Relaxed structures: InGaO3

Biaxial strain was applied to InGaO3 in the (001) plane. Positive strain is tensile. Indices refer to the conventional cell of the ordered crystal (C2/m). The atoms and the rest of the lattice relaxed, so that the only stress is the imposed one.

InGaO3 (C2/m), -1.6% biaxial strain in the (001) plane, relaxed in PBEsol (VASP):
{"group": "C2/m", "cell": {"a": 12.792, "b": 3.181, "c": 6.091, "beta": 101.72}, "sites": [["Ga", "4i", 0.0937, 0, 0.7984], ["In", "4i", 0.1532, 0.5, 0.313], ["O", "4i", 0.0171, 0.5, 0.7509], ["O", "4i", 0.1635, 0, 0.0916], ["O", "4i", 0.1706, 0, 0.5685]]}

InGaO3 (C2/m), -0.8% biaxial strain in the (001) plane, relaxed in PBEsol (VASP):
{"group": "C2/m", "cell": {"a": 12.896, "b": 3.207, "c": 6.054, "beta": 101.72}, "sites": [["Ga", "4i", 0.0916, 0, 0.7952], ["In", "4i", 0.1536, 0.5, 0.312], ["O", "4i", 0.0163, 0.5, 0.7485], ["O", "4i", 0.1615, 0, 0.09], ["O", "4i", 0.1709, 0, 0.5684]]}

InGaO3 (C2/m), +0.8% biaxial strain in the (001) plane, relaxed in PBEsol (VASP):
{"group": "C2/m", "cell": {"a": 13.104, "b": 3.259, "c": 5.989, "beta": 101.92}, "sites": [["Ga", "4i", 0.0892, 0, 0.7917], ["In", "4i", 0.1531, 0.5, 0.3122], ["O", "4i", 0.0162, 0.5, 0.7468], ["O", "4i", 0.1582, 0, 0.0905], ["O", "4i", 0.1715, 0, 0.5696]]}

InGaO3 (C2/m), +1.6% biaxial strain in the (001) plane, relaxed in PBEsol (VASP):
{"group": "C2/m", "cell": {"a": 13.208, "b": 3.284, "c": 5.963, "beta": 102.09}, "sites": [["Ga", "4i", 0.0881, 0, 0.79], ["In", "4i", 0.1528, 0.5, 0.3124], ["O", "4i", 0.0161, 0.5, 0.7456], ["O", "4i", 0.1565, 0, 0.0909], ["O", "4i", 0.1717, 0, 0.5703]]}

InGaO3 (C2/m), +1.6% biaxial strain in the (001) plane, other dimensions held, relaxed in PBEsol (VASP):
{"group": "C2/m", "cell": {"a": 13.208, "b": 3.284, "c": 6.024, "beta": 101.98}, "sites": [["Ga", "4i", 0.0891, 0, 0.7922], ["In", "4i", 0.1523, 0.5, 0.314], ["O", "4i", 0.0169, 0.5, 0.7457], ["O", "4i", 0.1553, 0, 0.0924], ["O", "4i", 0.1719, 0, 0.5713]]}
